Crystal record: Zn4TeSeO2 (P-42m)

This crystal was built from ZnTe (F-43m) by replacing 75% of the Te by Se in an ordered pattern, then replacing 66.7% of the Se by O in an ordered pattern.

Method
The geometry is from PBE (VASP, 520 eV cutoff) under symmetry constraints. Values from the machine-learned potential MACE-MPA-0 follow a separate relaxation.

Computing times, on virtual CPUs of a shared server
Method | k-points | One run
PBE (VASP) | 7×7×7 | 2.1 min on 1 CPU
MACE-MPA-0 | n/a | under 1 s on 1 CPU
One run is the wall time to compute the 8-atom cell from scratch, at fixed geometry with those k-points, plus any analysis of its bands, orbitals and charges, which differs between methods.

The density of states is a broadened average over interpolated bands, and can be 20% or more from the value at the Fermi level itself. The orbitals' densities at the program's own Fermi level add up to more than the PBE density of states. Two such values in three are over 10% too low, and some by half.

Structure
The crystal is tetragonal (P-42m). Its primitive cell in fractional coordinates:
a, b, c = 5.367, 5.367, 5.134 Å; α, β, γ = 90°, 90°, 90°
Zn 0.5077 0.4923 0.4288
Zn 0.9923 0.4923 0.0712
Zn 0.5077 0.0077 0.0712
Zn 0.9923 0.0077 0.4288
Se 0.75 0.25 0.75
O 0.25 0.25 0.25
O 0.75 0.75 0.25
Te 0.25 0.75 0.75

Stability
At 0 K, PBE finds no imaginary vibration at the zone centre.

Properties
Property | Method and value
Formation energy (eV/atom) | PBE gives −0.773, MACE-MPA-0 gives −0.877
Volume per atom (Å³) | PBE gives 18.48, MACE-MPA-0 gives 18.17
Bulk modulus (GPa) | PBE gives 74, MACE-MPA-0 gives 75
Density of states within 0.4 eV of E_F (states/eV per atom) | PBE gives 0.09
Shear modulus (GPa) | PBE gives 25, MACE-MPA-0 gives 22
Debye temperature from elasticity (K) | PBE gives 266, MACE-MPA-0 gives 251

It has no band gap in PBE.